Relaxed structures: MoN

One point defect at a time was put into MoN: N vacancy (site 2 of 2); Mo vacancy (site 2 of 2); B interstitial. The perfect cell has 32 atoms. Its lattice was held, and the atoms relaxed.

A neutral N vacancy (site 2 of 2) in MoN (P63mc), 32-atom cell, relaxed in PBE (VASP):
{"group": "P3m1", "cell": {"a": 5.75, "c": 11.332}, "sites": [["Mo", "1a", 0, 0, 0.2433], ["Mo", "1a", 0, 0, 0.4943], ["Mo", "1a", 0, 0, 0.7439], ["Mo", "1a", 0, 0, 0.9947], ["Mo", "3d", 0.0154, 0.5077, 0.9944], ["Mo", "3d", 0.0184, 0.5092, 0.4966], ["Mo", "3d", 0.5025, 0.0049, 0.2471], ["Mo", "3d", 0.5093, 0.0185, 0.7455], ["N", "1b", "1/3", "2/3", 0.3645], ["N", "1b", "1/3", "2/3", 0.8665], ["N", "1c", "2/3", "1/3", 0.6128], ["N", "3d", 0.1663, 0.3326, 0.6236], ["N", "3d", 0.1664, 0.3327, 0.1214], ["N", "3d", 0.3341, 0.1671, 0.8732], ["N", "3d", 0.3343, 0.1671, 0.3727]]}
